LiSrP (Pnma)

This crystal was built from LiSrAs (Pnma) by replacing As by P.

How was it computed?
We optimised the atoms and lattice with plane-wave PBEsol in VASP, keeping the symmetry. We then ran G0W0@HSE06 (VASP) on the result. For comparison we relaxed it with the machine-learned potential PET-OMAD-S.

Computing times, on virtual CPUs of a shared Intel Xeon server
Method | k-points | One run
PBEsol (VASP) | 3×5×3 | not given
r2SCAN (GPAW) | 3×5×3 | 3.1 min on 2 CPUs
mTASK (VASP) | 3×5×3 | not given
B3LYP (VASP) | 2×3×2 | not given
HSE06 (VASP) | 2×3×2 | not given
G0W0@HSE06 (VASP) | 2×3×2 | not given
evGW@r2SCAN (VASP) | 2×3×2 | not given
PET-OMAD-S | n/a | under 1 s on 1 CPU
One run is the wall time to compute the 12-atom cell from scratch, at fixed geometry with those k-points, plus any analysis of its bands, orbitals and charges, which differs between methods.

The G0W0@HSE06 gap is rough, as its basis and k-mesh aren't fully converged. The formation energy's elemental references include orthorhombic P.

Where are the atoms?
data_LiSrP
_symmetry_space_group_name_H-M 'Pnma'
_symmetry_Int_Tables_number 62
_cell_length_a 7.378
_cell_length_b 4.367
_cell_length_c 7.829
_cell_angle_alpha 90
_cell_angle_beta 90
_cell_angle_gamma 90
loop_
_atom_site_label
_atom_site_fract_x
_atom_site_fract_y
_atom_site_fract_z
Li1 0.1516 0.25 0.9299
P1 0.2217 0.75 0.0959
Sr1 0.0081 0.25 0.298

What is known of its stability?
At 0 K, PBEsol finds no imaginary vibration at the zone centre.

What does the calculation predict?
Band gap (eV): PBEsol gives 1.09, G0W0@HSE06 gives 2.30
Formation energy (eV/atom): PBEsol gives −1.006, PET-OMAD-S gives −1.008
Volume per atom (Å³): PBEsol gives 21.02, PET-OMAD-S gives 20.96
Bulk modulus (GPa): PBEsol gives 46, PET-OMAD-S gives 42
Harmonic-mean electron mass (m_e): PBEsol gives 0.485
Harmonic-mean hole mass (m_e): PBEsol gives 0.36

In PBEsol the gap is direct; the valence edge is mainly P p; the conduction edge is mainly Sr d. evGW@r2SCAN tends to overestimate gaps. The self-consistent evGW@r2SCAN in the program VASP gives a band gap of 2.32 eV. mTASK in the program VASP disagrees on the harmonic-mean hole mass, giving 0.54 m_e.